Trigonal KTmSe2 from first principles

KTmSe2 was derived from NaTmS2 (R-3m) by replacing S by Se, then replacing Na by K.

How was it computed?
We optimised the atoms and lattice with plane-wave PBEsol in VASP, keeping the symmetry. For comparison we relaxed it with the machine-learned potential SevenNet-l3i5.

Computing times, on virtual CPUs of a shared AMD EPYC server
Method | k-points | One run
PBEsol (VASP) | 10×10×10 | 3.8 min on 8 CPUs
HSE06 (VASP) | 6×6×6 | 66 min on 16 CPUs
SevenNet-l3i5 | n/a | under 1 s on 1 CPU
One run is the wall time to compute the 4-atom cell from scratch, at fixed geometry with those k-points, plus any analysis of its bands, orbitals and charges, which differs between methods.

PBEsol: Without U the 4f levels lie too near the Fermi level. The Fermi velocity is from interpolated bands, which at times puts it 10 to 20% too low. The density of states is a broadened average over interpolated bands, and can be 20% or more from the value at the Fermi level itself. The spins were started parallel, and another order may lie lower.

Where are the atoms?
{"space_group": "R-3m (No. 166, hexagonal axes)", "abc_angstrom": [4.14, 4.14, 22.572], "angles": [90, 90, 120], "sites": [["K", "3a", 0, 0, 0], ["Se", "6c", 0, 0, 0.2344], ["Tm", "3b", 0, 0, 0.5]]}

What does the calculation predict?
Property | PBEsol | SevenNet-l3i5
Formation energy (eV/atom) | −1.577 | −1.762
Spin moment per atom (μB) | 0.47 | n/a
Volume per atom (Å³) | 27.92 | 28.85
Bulk modulus (GPa) | n/a | 37
Density of states at E_F (states/eV per atom) | 2.25 | n/a
Mean Fermi velocity (10⁵ m/s) | 0.6 | n/a

It has no band gap in PBEsol, and the states at the Fermi level are mainly Tm f.

What has been measured?
The measured lattice constant a is 4.1352 Å at 295 K (Zheng et al., 2023), while PBEsol gives 4.140 Å. The measured lattice constant c is 22.7487 Å at 295 K (Zheng et al., 2023), while PBEsol gives 22.572 Å.

What is known of its stability?
At 0 K, SevenNet-l3i5 finds no imaginary vibration in a supercell of 16 atoms.